Relaxed structures: LaZn

In LaZn, one Zn atom in 16 was replaced by Al, Cu or In. All runs used one cell of 32 atoms, in which the atoms and the lattice relaxed.

LaZn (Pm-3m), relaxed in r2SCAN (VASP):
{"group": "Pm-3m", "cell": {"a": 3.753}, "sites": [["La", "1a", 0, 0, 0], ["Zn", "1b", 0.5, 0.5, 0.5]]}

Al substituting for Zn in LaZn (Pm-3m), 1 in 16, relaxed in r2SCAN (VASP):
{"group": "Fm-3m", "cell": {"a": 15.021}, "sites": [["Al", "4a", 0, 0, 0], ["La", "32f", 0.124, 0.124, 0.376], ["La", "32f", 0.1255, 0.1255, 0.1255], ["Zn", "4b", 0, 0, 0.5], ["Zn", "8c", 0.25, 0.25, 0.25], ["Zn", "24d", 0, 0.25, 0.25], ["Zn", "24e", 0, 0, 0.2485]]}

Al substituting for Zn in LaZn (Pm-3m), 1 in 16, relaxed in PBEsol (Quantum ESPRESSO):
{"group": "Fm-3m", "cell": {"a": 14.76}, "sites": [["Al", "4a", 0, 0, 0], ["La", "32f", 0.1239, 0.1239, 0.3761], ["La", "32f", 0.1259, 0.1259, 0.1259], ["Zn", "4b", 0, 0, 0.5], ["Zn", "8c", 0.25, 0.25, 0.25], ["Zn", "24d", 0, 0.25, 0.25], ["Zn", "24e", 0, 0, 0.2476]]}

Cu substituting for Zn in LaZn (Pm-3m), 1 in 16, relaxed in r2SCAN (VASP):
{"group": "Fm-3m", "cell": {"a": 14.985}, "sites": [["Cu", "4a", 0, 0, 0], ["La", "32f", 0.1235, 0.1235, 0.1235], ["La", "32f", 0.1259, 0.1259, 0.3741], ["Zn", "4b", 0, 0, 0.5], ["Zn", "8c", 0.25, 0.25, 0.25], ["Zn", "24d", 0, 0.25, 0.25], ["Zn", "24e", 0, 0, 0.2531]]}

Cu substituting for Zn in LaZn (Pm-3m), 1 in 16, relaxed in PBEsol (Quantum ESPRESSO):
{"group": "Fm-3m", "cell": {"a": 14.72}, "sites": [["Cu", "4a", 0, 0, 0], ["La", "32f", 0.1233, 0.1233, 0.1233], ["La", "32f", 0.1259, 0.1259, 0.3741], ["Zn", "4b", 0, 0, 0.5], ["Zn", "8c", 0.25, 0.25, 0.25], ["Zn", "24d", 0, 0.25, 0.25], ["Zn", "24e", 0, 0, 0.2534]]}

In substituting for Zn in LaZn (Pm-3m), 1 in 16, relaxed in r2SCAN (VASP):
{"group": "Fm-3m", "cell": {"a": 15.062}, "sites": [["In", "4a", 0, 0, 0], ["La", "32f", 0.124, 0.124, 0.376], ["La", "32f", 0.1284, 0.1284, 0.1284], ["Zn", "4b", 0, 0, 0.5], ["Zn", "8c", 0.25, 0.25, 0.25], ["Zn", "24d", 0, 0.25, 0.25], ["Zn", "24e", 0, 0, 0.2481]]}

In substituting for Zn in LaZn (Pm-3m), 1 in 16, relaxed in PBEsol (Quantum ESPRESSO):
{"group": "Fm-3m", "cell": {"a": 14.802}, "sites": [["In", "4a", 0, 0, 0], ["La", "32f", 0.124, 0.124, 0.376], ["La", "32f", 0.1286, 0.1286, 0.1286], ["Zn", "4b", 0, 0, 0.5], ["Zn", "8c", 0.25, 0.25, 0.25], ["Zn", "24d", 0, 0.25, 0.25], ["Zn", "24e", 0, 0, 0.2466]]}
